Crystal record: KTlPbI4 (Cm)

KTlPbI4 was built from Rb2PbI4 (C2/m) by replacing Rb by Tl, then replacing 50% of the Tl by K in an ordered pattern.

Our DFT code relaxed the cell in HSE06, with our DFT code's soft PAW datasets, plane waves to 420 eV, Gaussian smearing of 0.02 eV, and energies, forces and stresses corrected to twice the k-points along each axis by r2SCAN's change. That geometry also served for G0W0@HSE06 (VASP).

Computing times, on virtual CPUs of a shared AMD EPYC server
Method | k-points | One run
HSE06 (our DFT code) | 5×5×5 | 68 s on 6 CPUs
r2SCAN (our DFT code) | 6×6×6 | 3.2 min on 1 CPU
r2SCAN+rVV10 (VASP) | 6×6×6 | not given
PBE0 (our DFT code) | 4×4×4 | 76 s on 4 CPUs
G0W0@HSE06 (VASP) | 2×2×2 | not given
evGW@r2SCAN (VASP) | 2×2×2 | not given
One run is the wall time to compute the 7-atom cell from scratch, at fixed geometry with those k-points, plus any analysis of its bands, orbitals and charges, which differs between methods. Semilocal runs correct the energies, forces and stresses of HSE06 (our DFT code) and PBE0 (our DFT code) for a coarse k-mesh, and a single run's time leaves them out.

The G0W0@HSE06 k-mesh misses a band edge, which was reached by a step of 0.08 eV along the r2SCAN bands. Spin-orbit coupling is left out of the properties listed below, though the crystal holds I, Pb and Tl. The formation energy's elemental references include the I2 molecule.

{"space_group": "Cm (No. 8)", "abc_angstrom": [15.921, 4.651, 10.021], "angles": [90, 121.71, 90], "sites": [["K", "2a", 0.6356, 0, 0.6911], ["Tl", "2a", 0.3686, 0, 0.3077], ["I", "2a", 0.9458, 0, 0.6449], ["I", "2a", 0.0495, 0, 0.3566], ["I", "2a", 0.6636, 0, 0.0811], ["I", "2a", 0.3362, 0, 0.9215], ["Pb", "2a", 0.0007, 0, 0.9972]]}

At 0 K, HSE06 finds no imaginary vibration at the zone centre.

Band gap (eV): HSE06 gives 3.05, G0W0@HSE06 gives 3.62
Formation energy (eV/atom): HSE06 gives −1.048
Volume per atom (Å³): HSE06 gives 45.09

In HSE06 the gap is nearly direct. evGW@r2SCAN tends to overestimate gaps. The self-consistent evGW@r2SCAN in the program VASP gives a band gap of 3.84 eV. BLYP in the program VASP disagrees on the volume per atom, giving 52.42 Å³. PBEsol in our DFT code disagrees on the volume per atom, giving 41.60 Å³.